Relaxed structures: CdZnSSe

In CdZnSSe, one Cd atom in 12 (site 2 of 4) was replaced by Li or In. All runs used one cell of 48 atoms, in which the atoms and the lattice relaxed.

CdZnSSe (R3m), relaxed in r2SCAN:
{"group": "R3m", "cell": {"a": 4.051, "c": 80.971}, "sites": [["Cd", "3a", 0, 0, 0.1231], ["Cd", "3a", 0, 0, 0.4992], ["Cd", "3a", 0, 0, 0.7433], ["Cd", "3a", 0, 0, 0.8789], ["S", "3a", 0, 0, 0.3416], ["S", "3a", 0, 0, 0.4681], ["S", "3a", 0, 0, 0.5977], ["S", "3a", 0, 0, 0.712], ["Se", "3a", 0, 0, 0.0906], ["Se", "3a", 0, 0, 0.226], ["Se", "3a", 0, 0, 0.8465], ["Se", "3a", 0, 0, 0.9698], ["Zn", "3a", 0, 0, 0], ["Zn", "3a", 0, 0, 0.2562], ["Zn", "3a", 0, 0, 0.3704], ["Zn", "3a", 0, 0, 0.6265]]}

CdZnSSe (R3m), relaxed in PBEsol:
{"group": "R3m", "cell": {"a": 4.022, "c": 80.327}, "sites": [["Cd", "3a", 0, 0, 0.1231], ["Cd", "3a", 0, 0, 0.4991], ["Cd", "3a", 0, 0, 0.7433], ["Cd", "3a", 0, 0, 0.8788], ["S", "3a", 0, 0, 0.3417], ["S", "3a", 0, 0, 0.4681], ["S", "3a", 0, 0, 0.5976], ["S", "3a", 0, 0, 0.7121], ["Se", "3a", 0, 0, 0.0906], ["Se", "3a", 0, 0, 0.2259], ["Se", "3a", 0, 0, 0.8464], ["Se", "3a", 0, 0, 0.9698], ["Zn", "3a", 0, 0, 0.0002], ["Zn", "3a", 0, 0, 0.2562], ["Zn", "3a", 0, 0, 0.3706], ["Zn", "3a", 0, 0, 0.6265]]}

CdZnSSe (R3m), relaxed in r2SCAN+D3(BJ):
{"group": "R3m", "cell": {"a": 4.026, "c": 80.632}, "sites": [["Cd", "3a", 0, 0, 0.1211], ["Cd", "3a", 0, 0, 0.2568], ["Cd", "3a", 0, 0, 0.5008], ["Cd", "3a", 0, 0, 0.877], ["S", "3a", 0, 0, 0.288], ["S", "3a", 0, 0, 0.4022], ["S", "3a", 0, 0, 0.5319], ["S", "3a", 0, 0, 0.6584], ["Se", "3a", 0, 0, 0.0302], ["Se", "3a", 0, 0, 0.1534], ["Se", "3a", 0, 0, 0.7738], ["Se", "3a", 0, 0, 0.9094], ["Zn", "3a", 0, 0, 0.3735], ["Zn", "3a", 0, 0, 0.6297], ["Zn", "3a", 0, 0, 0.7437], ["Zn", "3a", 0, 0, 0]]}

CdZnSSe (R3m), relaxed in HSE06:
{"group": "R3m", "cell": {"a": 4.074, "c": 81.076}, "sites": [["Cd", "3a", 0, 0, 0.1213], ["Cd", "3a", 0, 0, 0.2563], ["Cd", "3a", 0, 0, 0.5008], ["Cd", "3a", 0, 0, 0.8767], ["S", "3a", 0, 0, 0.2875], ["S", "3a", 0, 0, 0.4026], ["S", "3a", 0, 0, 0.5319], ["S", "3a", 0, 0, 0.6582], ["Se", "3a", 0, 0, 0.0303], ["Se", "3a", 0, 0, 0.1538], ["Se", "3a", 0, 0, 0.7745], ["Se", "3a", 0, 0, 0.9093], ["Zn", "3a", 0, 0, 0.3736], ["Zn", "3a", 0, 0, 0.6293], ["Zn", "3a", 0, 0, 0.7442], ["Zn", "3a", 0, 0, 0.9999]]}

Li substituting for Cd (site 2 of 4) in CdZnSSe (R3m), 1 in 12, relaxed in r2SCAN:
48
Lattice="6.0279 -3.4802 -0.0002 6.0281 3.4805 -0.0001 -2.0099 1.1604 27.044" pbc="T T T"
Zn 0 0 0.018
Zn 4.019 0 0.018
Zn 8.037 0 0.018
S 2.01 -1.16 0.686
S 6.028 -1.16 0.686
S 4.019 2.32 0.686
Zn 2.009 -1.16 3.028
Zn 6.028 -1.161 3.028
Zn 4.02 2.321 3.028
S 4.019 -2.32 3.705
S 2.009 1.16 3.705
S 6.028 1.16 3.705
Cd 4.064 -2.346 6.243
Cd 1.964 1.134 6.243
Cd 6.028 1.212 6.243
Se 4.019 0 7.38
Se 8.037 0 7.379
Se 0 0 7.474
Li 0 0 10.048
Cd 4.018 0 10.074
Cd 8.037 0 10.074
S 6.028 -1.262 10.881
S 1.921 -1.109 10.881
S 4.107 2.372 10.881
Cd 2.006 -1.158 13.336
Cd 6.028 -1.163 13.336
Cd 4.021 2.322 13.336
Se 4.014 -2.318 14.566
Se 2.013 1.163 14.566
Se 6.028 1.156 14.566
Cd 4.017 -2.319 17.164
Cd 2.01 1.161 17.164
Cd 6.027 1.159 17.164
Se 0 0 18.332
Se 4.018 0 18.335
Se 8.037 0 18.335
Zn -0.001 0 20.783
Zn 4.018 0.001 20.785
Zn 8.037 0.001 20.785
S 2.008 -1.16 21.452
S 6.027 -1.16 21.452
S 4.018 2.321 21.452
Zn 2.009 -1.16 23.789
Zn 6.027 -1.16 23.789
Zn 4.018 2.321 23.789
Se 4.018 -2.32 24.605
Se 2.009 1.161 24.604
Se 6.028 1.16 24.604

Li substituting for Cd (site 2 of 4) in CdZnSSe (R3m), 1 in 12, relaxed in PBEsol:
48
Lattice="5.9825 -3.454 -0.0002 5.9827 3.4543 -0.0001 -1.9949 1.1517 26.8369" pbc="T T T"
Zn 0 0 0.028
Zn 3.988 0 0.028
Zn 7.977 0 0.028
S 1.994 -1.152 0.687
S 5.983 -1.151 0.687
S 3.988 2.303 0.687
Zn 1.993 -1.151 3.018
Zn 5.983 -1.152 3.018
Zn 3.989 2.303 3.018
S 3.988 -2.303 3.684
S 1.995 1.152 3.685
S 5.983 1.151 3.684
Cd 4.03 -2.326 6.198
Cd 1.952 1.128 6.198
Cd 5.982 1.2 6.198
Se 3.988 0 7.334
Se 7.977 0 7.334
Se 0 0 7.418
Li 0 0 9.962
Cd 3.988 0 10.006
Cd 7.977 0 10.006
S 5.982 -1.257 10.792
S 1.902 -1.098 10.792
S 4.08 2.356 10.792
Cd 5.982 -1.154 13.228
Cd 1.992 -1.15 13.228
Cd 3.991 2.304 13.228
Se 3.985 -2.3 14.445
Se 5.983 1.147 14.445
Se 1.998 1.154 14.445
Cd 3.986 -2.301 17.022
Cd 1.995 1.153 17.022
Cd 5.982 1.15 17.022
Se -0.001 0 18.181
Se 3.988 0 18.185
Se 7.976 0.001 18.185
Zn -0.001 0 20.62
Zn 3.988 0.001 20.623
Zn 7.976 0.001 20.623
S 1.993 -1.151 21.28
S 5.982 -1.151 21.28
S 3.988 2.304 21.28
Zn 1.993 -1.151 23.604
Zn 5.982 -1.151 23.604
Zn 3.988 2.304 23.604
Se 3.987 -2.302 24.419
Se 1.994 1.152 24.419
Se 5.982 1.152 24.419

Li substituting for Cd (site 2 of 4) in CdZnSSe (R3m), 1 in 12, relaxed in r2SCAN+D3(BJ):
48
Lattice="5.9894 -3.458 -0.0002 5.9895 3.4582 -0.0001 -1.9971 1.153 26.9197" pbc="T T T"
Zn 0 0 0.023
Zn 3.993 0 0.022
Zn 7.986 0 0.021
S 1.997 -1.153 0.684
S 5.99 -1.152 0.684
S 3.993 2.305 0.684
Zn 1.996 -1.153 3.016
Zn 5.99 -1.153 3.016
Zn 3.993 2.305 3.016
S 3.994 -2.306 3.686
S 1.996 1.152 3.686
S 5.99 1.154 3.686
Cd 4.043 -2.334 6.21
Cd 1.946 1.124 6.21
Cd 5.989 1.21 6.21
Se 3.993 0 7.344
Se 7.986 0 7.344
Se 0 0 7.456
Li 0 0 9.994
Cd 3.993 0 10.019
Cd 7.986 0 10.019
S 5.989 -1.264 10.823
S 1.9 -1.097 10.823
S 4.089 2.361 10.823
Cd 1.993 -1.15 13.265
Cd 5.989 -1.156 13.265
Cd 3.996 2.308 13.265
Se 3.988 -2.303 14.499
Se 5.989 1.148 14.499
Se 2.001 1.155 14.499
Cd 3.991 -2.304 17.082
Cd 1.998 1.154 17.082
Cd 5.989 1.151 17.082
Se -0.001 0 18.255
Se 3.992 0 18.259
Se 7.985 0 18.259
Zn -0.001 0 20.694
Zn 3.992 0.001 20.697
Zn 7.985 0.001 20.697
S 1.995 -1.152 21.357
S 5.989 -1.153 21.356
S 3.993 2.306 21.357
Zn 1.996 -1.152 23.682
Zn 5.989 -1.153 23.682
Zn 3.993 2.306 23.682
Se 3.992 -2.305 24.496
Se 1.996 1.153 24.495
Se 5.989 1.153 24.495

In substituting for Cd (site 2 of 4) in CdZnSSe (R3m), 1 in 12, relaxed in r2SCAN:
48
Lattice="6.0817 -3.5113 0 6.0818 3.5115 0 -2.0273 1.1704 27.1387" pbc="T T T"
S 2.027 -1.17 0.651
S 6.082 -1.172 0.651
S 4.056 2.341 0.651
Zn 2.028 -1.171 2.98
Zn 6.083 -1.171 2.98
Zn 4.056 2.341 2.98
S 4.053 -2.34 3.661
S 2.03 1.171 3.661
S 6.083 1.168 3.661
Cd 4.036 -2.33 6.186
Cd 6.083 1.148 6.185
Cd 2.047 1.181 6.185
Se 0.001 0 7.331
Se 4.055 0 7.363
Se 8.11 0 7.362
In -0.001 0 10.001
Cd 4.054 0 9.991
Cd 8.109 0 9.991
S 2.021 -1.167 11.002
S 6.081 -1.176 11.002
S 4.059 2.344 11.002
Cd 2.029 -1.171 13.561
Cd 6.081 -1.166 13.562
Cd 4.05 2.34 13.562
Se 4.055 -2.341 14.681
Se 2.024 1.17 14.681
Se 6.081 1.174 14.681
Cd 4.054 -2.341 17.317
Cd 2.026 1.171 17.317
Cd 6.081 1.172 17.317
Se -0.001 0.001 18.432
Se 4.054 0.001 18.43
Se 8.108 0.001 18.43
Zn 0 0 20.88
Zn 4.054 0 20.879
Zn 8.109 0 20.879
S 2.027 -1.17 21.536
S 6.082 -1.17 21.536
S 4.054 2.341 21.536
Zn 2.027 -1.17 23.868
Zn 6.082 -1.17 23.868
Zn 4.055 2.341 23.868
Se 4.055 -2.341 24.672
Se 2.027 1.17 24.673
Se 6.082 1.171 24.673
Zn 4.055 -2.341 27.122
Zn 2.028 1.17 27.123
Zn 6.082 1.17 27.123

In substituting for Cd (site 2 of 4) in CdZnSSe (R3m), 1 in 12, relaxed in PBEsol:
48
Lattice="6.0411 -3.4878 0 6.0413 3.4881 0 -2.0138 1.1626 26.9035" pbc="T T T"
S 2.015 -1.163 0.652
S 6.042 -1.164 0.652
S 4.029 2.325 0.652
Zn 2.016 -1.164 2.971
Zn 6.043 -1.163 2.971
Zn 4.029 2.324 2.971
S 4.029 -2.326 3.641
S 2.016 1.162 3.641
S 6.043 1.162 3.641
Cd 4.01 -2.315 6.139
Cd 6.042 1.14 6.139
Cd 2.034 1.173 6.139
Se 0.001 -0.001 7.279
Se 4.029 -0.001 7.299
Se 8.056 -0.001 7.299
In -0.001 0 9.923
Cd 4.027 0.001 9.905
Cd 8.054 0.001 9.905
S 2.012 -1.162 10.898
S 6.041 -1.163 10.898
S 4.027 2.326 10.898
Cd 2.011 -1.161 13.434
Cd 6.039 -1.163 13.434
Cd 4.027 2.327 13.434
Se 4.025 -2.324 14.541
Se 2.013 1.164 14.541
Se 6.04 1.163 14.541
Cd 4.026 -2.324 17.157
Cd 2.012 1.164 17.157
Cd 6.04 1.164 17.157
Se -0.002 0.001 18.258
Se 4.026 0.001 18.258
Se 8.053 0.001 18.258
Zn -0.001 0 20.698
Zn 4.027 0 20.698
Zn 8.054 0.001 20.698
S 2.013 -1.162 21.34
S 6.041 -1.162 21.34
S 4.027 2.326 21.34
Zn 2.014 -1.163 23.661
Zn 6.041 -1.163 23.661
Zn 4.028 2.325 23.661
Se 4.028 -2.325 24.461
Se 2.014 1.163 24.461
Se 6.042 1.163 24.461
Zn -2.013 1.162 26.9
Zn 2.015 1.162 26.9
Zn 6.042 1.162 26.9

In substituting for Cd (site 2 of 4) in CdZnSSe (R3m), 1 in 12, relaxed in r2SCAN+D3(BJ):
48
Lattice="6.0388 -3.4865 0.0001 6.039 3.4867 0.0001 -2.0126 1.1619 27.0555" pbc="T T T"
S 2.012 -1.162 0.642
S 6.039 -1.164 0.642
S 4.028 2.325 0.642
Zn 2.012 -1.161 2.964
Zn 6.039 -1.164 2.964
Zn 4.028 2.325 2.964
S 4.022 -2.322 3.637
S 2.018 1.165 3.637
S 6.039 1.157 3.637
Cd 4.004 -2.312 6.152
Cd 6.039 1.136 6.152
Cd 2.036 1.175 6.152
Se 0 0 7.283
Se 4.026 0 7.342
Se 8.052 0 7.342
In 0 0 9.955
Cd 4.026 0 9.959
Cd 8.052 0 9.959
S 2.01 -1.161 10.98
S 6.039 -1.165 10.98
S 4.028 2.326 10.98
Cd 2.018 -1.165 13.519
Cd 6.039 -1.155 13.52
Cd 4.02 2.321 13.519
Se 4.03 -2.327 14.65
Se 2.008 1.16 14.65
Se 6.039 1.167 14.65
Cd 4.027 -2.325 17.266
Cd 2.012 1.162 17.266
Cd 6.039 1.163 17.266
Se 0 0 18.391
Se 4.026 0 18.388
Se 8.052 0 18.388
Zn 0 0 20.823
Zn 4.026 0 20.821
Zn 8.052 0 20.821
S 2.013 -1.162 21.476
S 6.039 -1.162 21.476
S 4.026 2.324 21.476
Zn 2.013 -1.162 23.796
Zn 6.04 -1.162 23.796
Zn 4.026 2.324 23.796
Se 4.027 -2.325 24.598
Se 2.013 1.162 24.6
Se 6.039 1.162 24.6
Zn 4.027 -2.325 27.035
Zn 2.014 1.162 27.038
Zn 6.04 1.162 27.038
